K3VS2Se2 (Cmm2)

K3VS2Se2 was derived from Li3VS2Se2 (Cmm2) by replacing Li by Na, then replacing Na by K.

The geometry is from r2SCAN (our DFT code, 500 eV cutoff) under symmetry constraints. Single-point runs followed with the hybrid HSE06 (our DFT code). Values from PBEsol (our DFT code) follow a separate relaxation.

Computing times, on virtual CPUs of a shared AMD EPYC server
Method | k-points | One run
r2SCAN (our DFT code) | 4×4×4 | 1.7 min on 1 CPU
PBEsol (our DFT code) | 4×4×4 | 58 s on 1 CPU
RS-DDH (VASP) | 2×2×2 | not given
HSE06 (our DFT code) | 3×3×3 | 74 s on 2 CPUs
PBEsol+DMFT (w2dynamics) | 4×4×4 | not given
One run is the wall time to compute the 8-atom cell from scratch, at fixed geometry with those k-points, plus any analysis of its bands, orbitals and charges, which differs between methods. One run of RS-DDH (VASP) leaves out the run for its permittivity. Semilocal runs correct the energies, forces and stresses of HSE06 (our DFT code) for a coarse k-mesh, and a single run's time leaves them out. DMFT's k-points and times are for primitive cells, which can have fewer atoms, and one run covers its bands and all the iterations of its loop.

The formation energy's elemental references include the S8 molecule. The HSE06 k-mesh is coarse, which can put its gap about 0.05 eV off.

The crystal is orthorhombic (Cmm2). Its primitive cell in JSON:
{"lattice_angstrom": [[5.3545, -5.6696, 0.0], [5.3545, 5.6696, 0.0], [0.0, 0.0, 7.8012]], "species": ["K", "K", "K", "S", "S", "V", "Se", "Se"], "fractional": [[0.0, 0.0, 0.9965], [0.0, 0.5, 0.4842], [0.5, 0.0, 0.4842], [0.8453, 0.1547, 0.3288], [0.1547, 0.8453, 0.3288], [0.0, 0.0, 0.4878], [0.1749, 0.1749, 0.6571], [0.8251, 0.8251, 0.6571]]}

Property | Method and value
Band gap (eV) | r2SCAN gives 2.11, HSE06 gives 2.83, PBEsol gives 1.86
Formation energy (eV/atom) | r2SCAN gives −1.234, PBEsol gives −1.025
Volume per atom (Å³) | r2SCAN gives 59.21, PBEsol gives 57.12
Mean static permittivity | r2SCAN gives 2.9, PBEsol gives 3.0
Bulk modulus (GPa) | PBEsol gives 7

In r2SCAN the gap is direct; the valence edge is mainly Se p; the conduction edge is mainly V d. The hybrid RS-DDH in the program VASP disagrees on the band gap, giving 5.05 eV. TM in the program VASP has no result, as its relaxation didn't settle in 14 steps. Dynamical mean-field theory (PBEsol+DMFT in w2dynamics; U = 4.9 eV and J = 0.64 eV on V d; a static U of 3 eV on S p and 3 eV on Se p) describes the paramagnet at 600 K. Such results depend on U and J, and a gap is typically 0.6 eV off. The paramagnet is an insulator, whose states are 0% V d just below the gap and 67% just above. It has a gap of about 1.9 eV and no large unscreened d moment.

At 0 K, r2SCAN finds no imaginary vibration at the zone centre.